Relaxed structures: Y3Sc2AlN6

The Y and Al atoms of Y3Sc2AlN6 were arranged in different patterns on the sites that they share. All patterns used one cell of 24 atoms with 8 of these sites, and the atoms and the lattice relaxed.

Y3Sc2AlN6 (P3m1), P3m1 order with 29% unlike pairs, relaxed in PBE (VASP):
{"group": "P3m1", "cell": {"a": 3.301, "c": 16.032}, "sites": [["Al", "1a", 0, 0, 0.4967], ["N", "1a", 0, 0, 0.2478], ["N", "1a", 0, 0, 0.7457], ["N", "1b", "1/3", "2/3", 0.427], ["N", "1b", "1/3", "2/3", 0.9262], ["N", "1c", "2/3", "1/3", 0.087], ["N", "1c", "2/3", "1/3", 0.5663], ["Sc", "1a", 0, 0, 0.0068], ["Sc", "1b", "1/3", "2/3", 0.1671], ["Y", "1b", "1/3", "2/3", 0.6552], ["Y", "1c", "2/3", "1/3", 0.338], ["Y", "1c", "2/3", "1/3", 0.8362]]}

Y3Sc2AlN6 (P3m1), P3m1 order with 21% unlike pairs, relaxed in PBE (VASP):
{"group": "P3m1", "cell": {"a": 3.301, "c": 32.081}, "sites": [["Al", "1a", 0, 0, 0.2553], ["Al", "1b", "1/3", "2/3", 0.5749], ["N", "1a", 0, 0, 0.1307], ["N", "1a", 0, 0, 0.3796], ["N", "1a", 0, 0, 0.6096], ["N", "1a", 0, 0, 0.8798], ["N", "1b", "1/3", "2/3", 0.2204], ["N", "1b", "1/3", "2/3", 0.4599], ["N", "1b", "1/3", "2/3", 0.6993], ["N", "1b", "1/3", "2/3", 0.9601], ["N", "1c", "2/3", "1/3", 0.0405], ["N", "1c", "2/3", "1/3", 0.29], ["N", "1c", "2/3", "1/3", 0.5398], ["N", "1c", "2/3", "1/3", 0.7896], ["Sc", "1a", 0, 0, 0.0003], ["Sc", "1a", 0, 0, 0.5002], ["Sc", "1c", "2/3", "1/3", 0.42], ["Sc", "1c", "2/3", "1/3", 0.9202], ["Y", "1a", 0, 0, 0.7446], ["Y", "1b", "1/3", "2/3", 0.0856], ["Y", "1b", "1/3", "2/3", 0.3346], ["Y", "1b", "1/3", "2/3", 0.835], ["Y", "1c", "2/3", "1/3", 0.176], ["Y", "1c", "2/3", "1/3", 0.6541]]}

Y3Sc2AlN6 (P3m1), P3m1 order with 14% unlike pairs, relaxed in PBE (VASP):
{"group": "P3m1", "cell": {"a": 3.3, "c": 16.049}, "sites": [["Al", "1c", "2/3", "1/3", 0.8428], ["N", "1a", 0, 0, 0.2335], ["N", "1a", 0, 0, 0.7738], ["N", "1b", "1/3", "2/3", 0.4138], ["N", "1b", "1/3", "2/3", 0.9132], ["N", "1c", "2/3", "1/3", 0.073], ["N", "1c", "2/3", "1/3", 0.5944], ["Sc", "1a", 0, 0, 0.9921], ["Sc", "1b", "1/3", "2/3", 0.1525], ["Y", "1a", 0, 0, 0.5036], ["Y", "1b", "1/3", "2/3", 0.6844], ["Y", "1c", "2/3", "1/3", 0.3229]]}

Y3Sc2AlN6 (P3m1), P3m1 order with 7% unlike pairs, relaxed in PBE (VASP):
{"group": "P3m1", "cell": {"a": 3.297, "c": 32.192}, "sites": [["Al", "1a", 0, 0, 0.759], ["Al", "1b", "1/3", "2/3", 0.8305], ["N", "1a", 0, 0, 0.115], ["N", "1a", 0, 0, 0.3851], ["N", "1a", 0, 0, 0.6352], ["N", "1a", 0, 0, 0.8653], ["N", "1b", "1/3", "2/3", 0.205], ["N", "1b", "1/3", "2/3", 0.4652], ["N", "1b", "1/3", "2/3", 0.7247], ["N", "1b", "1/3", "2/3", 0.945], ["N", "1c", "2/3", "1/3", 0.025], ["N", "1c", "2/3", "1/3", 0.2951], ["N", "1c", "2/3", "1/3", 0.5453], ["N", "1c", "2/3", "1/3", 0.795], ["Sc", "1a", 0, 0, 0.5049], ["Sc", "1a", 0, 0, 0.9849], ["Sc", "1c", "2/3", "1/3", 0.4251], ["Sc", "1c", "2/3", "1/3", 0.9048], ["Y", "1a", 0, 0, 0.25], ["Y", "1b", "1/3", "2/3", 0.0699], ["Y", "1b", "1/3", "2/3", 0.3401], ["Y", "1b", "1/3", "2/3", 0.5899], ["Y", "1c", "2/3", "1/3", 0.1599], ["Y", "1c", "2/3", "1/3", 0.6801]]}
